Relaxed structures: MnFe5Co

Biaxial strain was applied to MnFe5Co in the (100) plane. Positive strain is tensile. Indices refer to the conventional cell of the ordered crystal (Cm). The atoms and the rest of the lattice relaxed, so that the only stress is the imposed one.

MnFe5Co (Cm), +0.5% biaxial strain in the (100) plane, spin-polarized, relaxed in PBE (Quantum ESPRESSO):
{"group": "Cm", "cell": {"a": 8.489, "b": 4.027, "c": 4.737, "beta": 95.73}, "sites": [["Co", "2a", 0.3573, 0.5, 0.4289], ["Fe", "2a", 0.0719, 0.5, 0.2844], ["Fe", "2a", 0.141, 0, 0.5717], ["Fe", "2a", 0.2149, 0.5, 0.856], ["Fe", "2a", 0.2853, 0, 0.143], ["Fe", "2a", 0.429, 0, 0.7141], ["Mn", "2a", 0.0007, 0, 0.0019]]}

MnFe5Co (Cm), +1% biaxial strain in the (100) plane, spin-polarized, relaxed in PBE (Quantum ESPRESSO):
{"group": "Cm", "cell": {"a": 8.462, "b": 4.047, "c": 4.76, "beta": 95.68}, "sites": [["Co", "2a", 0.3573, 0.5, 0.4289], ["Fe", "2a", 0.072, 0.5, 0.2845], ["Fe", "2a", 0.1409, 0, 0.5717], ["Fe", "2a", 0.2148, 0.5, 0.856], ["Fe", "2a", 0.2854, 0, 0.1431], ["Fe", "2a", 0.4289, 0, 0.7139], ["Mn", "2a", 0.0007, 0, 0.002]]}

MnFe5Co (Cm), +1.5% biaxial strain in the (100) plane, spin-polarized, relaxed in PBE (Quantum ESPRESSO):
{"group": "Cm", "cell": {"a": 8.435, "b": 4.067, "c": 4.784, "beta": 95.61}, "sites": [["Co", "2a", 0.3573, 0.5, 0.429], ["Fe", "2a", 0.0722, 0.5, 0.2846], ["Fe", "2a", 0.1408, 0, 0.5716], ["Fe", "2a", 0.2147, 0.5, 0.8559], ["Fe", "2a", 0.2855, 0, 0.1431], ["Fe", "2a", 0.4288, 0, 0.7137], ["Mn", "2a", 0.0007, 0, 0.0022]]}

MnFe5Co (Cm), +1.5% biaxial strain in the (100) plane, other dimensions held, spin-polarized, relaxed in PBE (Quantum ESPRESSO):
{"group": "Cm", "cell": {"a": 8.518, "b": 4.067, "c": 4.784, "beta": 95.85}, "sites": [["Co", "2a", 0.3573, 0.5, 0.429], ["Fe", "2a", 0.0722, 0.5, 0.2844], ["Fe", "2a", 0.1408, 0, 0.5716], ["Fe", "2a", 0.2147, 0.5, 0.8557], ["Fe", "2a", 0.2855, 0, 0.1431], ["Fe", "2a", 0.4289, 0, 0.7137], ["Mn", "2a", 0.0007, 0, 0.0025]]}
